Relaxed structures: InGa2N3

Biaxial strain was applied to InGa2N3 in the (100) plane. Positive strain is tensile. Indices refer to the conventional cell of the ordered crystal (Cm). The atoms and the rest of the lattice relaxed, so that the only stress is the imposed one.

InGa2N3 (Cm), relaxed in PBE (VASP):
{"group": "Cm", "cell": {"a": 12.275, "b": 3.328, "c": 7.985, "beta": 105.11}, "sites": [["Ga", "2a", 0.0574, 0, 0.6183], ["Ga", "2a", 0.2217, 0.5, 0.9313], ["Ga", "2a", 0.278, 0.5, 0.5675], ["Ga", "2a", 0.4439, 0, 0.8789], ["In", "2a", 0.1132, 0, 0.2194], ["In", "2a", 0.3864, 0, 0.2789], ["N", "2a", 0.0957, 0.5, 0.0441], ["N", "2a", 0.1508, 0.5, 0.6812], ["N", "2a", 0.2645, 0, 0.4299], ["N", "2a", 0.3159, 0, 0.9956], ["N", "2a", 0.4302, 0.5, 0.7365], ["N", "2a", 0.4922, 0.5, 0.3683]]}

InGa2N3 (Cm), -2% biaxial strain in the (100) plane, relaxed in PBE (VASP):
{"group": "Cm", "cell": {"a": 12.436, "b": 3.262, "c": 7.826, "beta": 104.41}, "sites": [["Ga", "2a", 0.0576, 0, 0.6194], ["Ga", "2a", 0.2212, 0.5, 0.9319], ["Ga", "2a", 0.2786, 0.5, 0.569], ["Ga", "2a", 0.4439, 0, 0.8803], ["In", "2a", 0.1143, 0, 0.2218], ["In", "2a", 0.3868, 0, 0.2791], ["N", "2a", 0.0944, 0.5, 0.0413], ["N", "2a", 0.1511, 0.5, 0.6807], ["N", "2a", 0.2643, 0, 0.4279], ["N", "2a", 0.3155, 0, 0.9954], ["N", "2a", 0.4295, 0.5, 0.7348], ["N", "2a", 0.4929, 0.5, 0.3685]]}

InGa2N3 (Cm), -1% biaxial strain in the (100) plane, relaxed in PBE (VASP):
{"group": "Cm", "cell": {"a": 12.353, "b": 3.295, "c": 7.905, "beta": 104.75}, "sites": [["Ga", "2a", 0.0575, 0, 0.6188], ["Ga", "2a", 0.2215, 0.5, 0.9316], ["Ga", "2a", 0.2783, 0.5, 0.5682], ["Ga", "2a", 0.4439, 0, 0.8795], ["In", "2a", 0.1138, 0, 0.2205], ["In", "2a", 0.3866, 0, 0.279], ["N", "2a", 0.095, 0.5, 0.0427], ["N", "2a", 0.1509, 0.5, 0.681], ["N", "2a", 0.2644, 0, 0.4289], ["N", "2a", 0.3157, 0, 0.9956], ["N", "2a", 0.4298, 0.5, 0.7356], ["N", "2a", 0.4926, 0.5, 0.3684]]}

InGa2N3 (Cm), +1% biaxial strain in the (100) plane, relaxed in PBE (VASP):
{"group": "Cm", "cell": {"a": 12.201, "b": 3.362, "c": 8.065, "beta": 105.48}, "sites": [["Ga", "2a", 0.0573, 0, 0.6177], ["Ga", "2a", 0.2219, 0.5, 0.931], ["Ga", "2a", 0.2778, 0.5, 0.5669], ["Ga", "2a", 0.444, 0, 0.8784], ["In", "2a", 0.1127, 0, 0.2184], ["In", "2a", 0.3862, 0, 0.2789], ["N", "2a", 0.0963, 0.5, 0.0455], ["N", "2a", 0.1506, 0.5, 0.6814], ["N", "2a", 0.2646, 0, 0.4308], ["N", "2a", 0.3161, 0, 0.9956], ["N", "2a", 0.4306, 0.5, 0.7373], ["N", "2a", 0.4918, 0.5, 0.368]]}

InGa2N3 (Cm), +2% biaxial strain in the (100) plane, relaxed in PBE (VASP):
{"group": "Cm", "cell": {"a": 12.13, "b": 3.395, "c": 8.145, "beta": 105.87}, "sites": [["Ga", "2a", 0.0572, 0, 0.6172], ["Ga", "2a", 0.2221, 0.5, 0.9307], ["Ga", "2a", 0.2775, 0.5, 0.5664], ["Ga", "2a", 0.444, 0, 0.878], ["In", "2a", 0.1121, 0, 0.2175], ["In", "2a", 0.3861, 0, 0.2789], ["N", "2a", 0.097, 0.5, 0.0468], ["N", "2a", 0.1504, 0.5, 0.6814], ["N", "2a", 0.2648, 0, 0.4317], ["N", "2a", 0.3162, 0, 0.9955], ["N", "2a", 0.4311, 0.5, 0.7381], ["N", "2a", 0.4915, 0.5, 0.3677]]}

InGa2N3 (Cm), +2% biaxial strain in the (100) plane, other dimensions held, relaxed in PBE (VASP):
{"group": "Cm", "cell": {"a": 12.292, "b": 3.395, "c": 8.145, "beta": 105.39}, "sites": [["Ga", "2a", 0.0573, 0, 0.6173], ["Ga", "2a", 0.2216, 0.5, 0.9308], ["Ga", "2a", 0.2779, 0.5, 0.5667], ["Ga", "2a", 0.4439, 0, 0.8786], ["In", "2a", 0.1129, 0, 0.2183], ["In", "2a", 0.3867, 0, 0.2795], ["N", "2a", 0.0961, 0.5, 0.0458], ["N", "2a", 0.1507, 0.5, 0.6815], ["N", "2a", 0.2646, 0, 0.4305], ["N", "2a", 0.3159, 0, 0.9959], ["N", "2a", 0.4306, 0.5, 0.7373], ["N", "2a", 0.4919, 0.5, 0.3679]]}
